Relaxed structures: Ca4Cd4SiGe3

In Ca4Cd4SiGe3, every Ca atom was replaced by Sr or Ba. Each began in the structure of Ca4Cd4SiGe3, and the atoms and the lattice relaxed within its symmetry.

Ca4Cd4SiGe3 (I4mm), relaxed in r2SCAN+SOC:
{"group": "I4mm", "cell": {"a": 6.213, "c": 14.655}, "sites": [["Ca", "2a", 0, 0, 0.4171], ["Ca", "2a", 0, 0, 0.9184], ["Ca", "4b", 0, 0.5, 0.0823], ["Cd", "8c", 0.2496, 0.2496, 0.2493], ["Ge", "2a", 0, 0, 0.6256], ["Ge", "4b", 0, 0.5, 0.3734], ["Si", "2a", 0, 0, 0.1304]]}

Ca4Cd4SiGe3 (I4mm), relaxed in HISS+SOC:
{"group": "I4mm", "cell": {"a": 6.231, "c": 14.678}, "sites": [["Ca", "2a", 0, 0, 0.4177], ["Ca", "2a", 0, 0, 0.9189], ["Ca", "4b", 0, 0.5, 0.0818], ["Cd", "8c", 0.2496, 0.2496, 0.2494], ["Ge", "2a", 0, 0, 0.6271], ["Ge", "4b", 0, 0.5, 0.3718], ["Si", "2a", 0, 0, 0.1314]]}

Sr4Cd4SiGe3 (I4mm), relaxed in PBEsol:
{"group": "I4mm", "cell": {"a": 6.351, "c": 15.056}, "sites": [["Cd", "8c", 0.2493, 0.2493, 0.2493], ["Ge", "2a", 0, 0, 0.6333], ["Ge", "4b", 0, 0.5, 0.366], ["Si", "2a", 0, 0, 0.1376], ["Sr", "2a", 0, 0, 0.4151], ["Sr", "2a", 0, 0, 0.916], ["Sr", "4b", 0, 0.5, 0.0843]]}

Sr4Cd4SiGe3 (I4mm), relaxed in r2SCAN+SOC:
{"group": "I4mm", "cell": {"a": 6.433, "c": 15.179}, "sites": [["Cd", "8c", 0.2492, 0.2492, 0.2494], ["Ge", "2a", 0, 0, 0.6337], ["Ge", "4b", 0, 0.5, 0.3656], ["Si", "2a", 0, 0, 0.1379], ["Sr", "2a", 0, 0, 0.4151], ["Sr", "2a", 0, 0, 0.9156], ["Sr", "4b", 0, 0.5, 0.0845]]}

Sr4Cd4SiGe3 (I4mm), relaxed in HSE06:
{"group": "I4mm", "cell": {"a": 6.442, "c": 15.257}, "sites": [["Cd", "8c", 0.2492, 0.2492, 0.2494], ["Ge", "2a", 0, 0, 0.6341], ["Ge", "4b", 0, 0.5, 0.3652], ["Si", "2a", 0, 0, 0.1379], ["Sr", "2a", 0, 0, 0.4157], ["Sr", "2a", 0, 0, 0.9163], ["Sr", "4b", 0, 0.5, 0.084]]}

Sr4Cd4SiGe3 (I4mm), relaxed in HISS+SOC:
{"group": "I4mm", "cell": {"a": 6.425, "c": 15.201}, "sites": [["Cd", "8c", 0.2492, 0.2492, 0.2494], ["Ge", "2a", 0, 0, 0.6348], ["Ge", "4b", 0, 0.5, 0.3646], ["Si", "2a", 0, 0, 0.1384], ["Sr", "2a", 0, 0, 0.4155], ["Sr", "2a", 0, 0, 0.916], ["Sr", "4b", 0, 0.5, 0.0842]]}

Ba4Cd4SiGe3 (I4mm), relaxed in PBEsol:
{"group": "I4mm", "cell": {"a": 6.521, "c": 15.619}, "sites": [["Ba", "2a", 0, 0, 0.4146], ["Ba", "2a", 0, 0, 0.9144], ["Ba", "4b", 0, 0.5, 0.0853], ["Cd", "8c", 0.2486, 0.2486, 0.2494], ["Ge", "2a", 0, 0, 0.6424], ["Ge", "4b", 0, 0.5, 0.3575], ["Si", "2a", 0, 0, 0.1455]]}

Ba4Cd4SiGe3 (I4mm), relaxed in r2SCAN+SOC:
{"group": "I4mm", "cell": {"a": 6.628, "c": 15.815}, "sites": [["Ba", "2a", 0, 0, 0.4137], ["Ba", "2a", 0, 0, 0.9134], ["Ba", "4b", 0, 0.5, 0.0861], ["Cd", "8c", 0.2486, 0.2486, 0.2494], ["Ge", "2a", 0, 0, 0.643], ["Ge", "4b", 0, 0.5, 0.3569], ["Si", "2a", 0, 0, 0.1461]]}

Ba4Cd4SiGe3 (I4mm), relaxed in HSE06:
{"group": "I4mm", "cell": {"a": 6.622, "c": 15.912}, "sites": [["Ba", "2a", 0, 0, 0.4137], ["Ba", "2a", 0, 0, 0.9135], ["Ba", "4b", 0, 0.5, 0.0862], ["Cd", "8c", 0.2486, 0.2486, 0.2495], ["Ge", "2a", 0, 0, 0.6428], ["Ge", "4b", 0, 0.5, 0.357], ["Si", "2a", 0, 0, 0.1457]]}

Ba4Cd4SiGe3 (I4mm), relaxed in HISS+SOC:
{"group": "I4mm", "cell": {"a": 6.599, "c": 15.881}, "sites": [["Ba", "2a", 0, 0, 0.4137], ["Ba", "2a", 0, 0, 0.9134], ["Ba", "4b", 0, 0.5, 0.0862], ["Cd", "8c", 0.2487, 0.2487, 0.2495], ["Ge", "2a", 0, 0, 0.6434], ["Ge", "4b", 0, 0.5, 0.3564], ["Si", "2a", 0, 0, 0.1463]]}

Sr4Cd4SiGe3 (I4mm), held on the lattice of Ca4Cd4SiGe3, relaxed in r2SCAN:
{"group": "I4mm", "cell": {"a": 6.214, "c": 14.659}, "sites": [["Cd", "8c", 0.2495, 0.2495, 0.2494], ["Ge", "2a", 0, 0, 0.6316], ["Ge", "4b", 0, 0.5, 0.3677], ["Si", "2a", 0, 0, 0.1357], ["Sr", "2a", 0, 0, 0.4175], ["Sr", "2a", 0, 0, 0.9186], ["Sr", "4b", 0, 0.5, 0.0819]]}

Sr4Cd4SiGe3 (I4mm), held on the lattice of Ca4Cd4SiGe3, relaxed in PBEsol:
{"group": "I4mm", "cell": {"a": 6.141, "c": 14.558}, "sites": [["Cd", "8c", 0.2496, 0.2496, 0.2493], ["Ge", "2a", 0, 0, 0.6309], ["Ge", "4b", 0, 0.5, 0.3682], ["Si", "2a", 0, 0, 0.1354], ["Sr", "2a", 0, 0, 0.4176], ["Sr", "2a", 0, 0, 0.919], ["Sr", "4b", 0, 0.5, 0.0817]]}

Sr4Cd4SiGe3 (I4mm), held on the lattice of Ca4Cd4SiGe3, relaxed in r2SCAN+SOC:
{"group": "I4mm", "cell": {"a": 6.212, "c": 14.655}, "sites": [["Cd", "8c", 0.2495, 0.2495, 0.2494], ["Ge", "2a", 0, 0, 0.6316], ["Ge", "4b", 0, 0.5, 0.3677], ["Si", "2a", 0, 0, 0.1358], ["Sr", "2a", 0, 0, 0.4175], ["Sr", "2a", 0, 0, 0.9185], ["Sr", "4b", 0, 0.5, 0.0819]]}

Sr4Cd4SiGe3 (I4mm), held on the lattice of Ca4Cd4SiGe3, relaxed in HSE06:
{"group": "I4mm", "cell": {"a": 6.239, "c": 14.728}, "sites": [["Cd", "8c", 0.2494, 0.2494, 0.2494], ["Ge", "2a", 0, 0, 0.632], ["Ge", "4b", 0, 0.5, 0.3673], ["Si", "2a", 0, 0, 0.1357], ["Sr", "2a", 0, 0, 0.4178], ["Sr", "2a", 0, 0, 0.9188], ["Sr", "4b", 0, 0.5, 0.0818]]}

Sr4Cd4SiGe3 (I4mm), held on the lattice of Ca4Cd4SiGe3, relaxed in HISS+SOC:
{"group": "I4mm", "cell": {"a": 6.231, "c": 14.678}, "sites": [["Cd", "8c", 0.2495, 0.2495, 0.2494], ["Ge", "2a", 0, 0, 0.6327], ["Ge", "4b", 0, 0.5, 0.3666], ["Si", "2a", 0, 0, 0.1363], ["Sr", "2a", 0, 0, 0.4177], ["Sr", "2a", 0, 0, 0.9186], ["Sr", "4b", 0, 0.5, 0.0819]]}
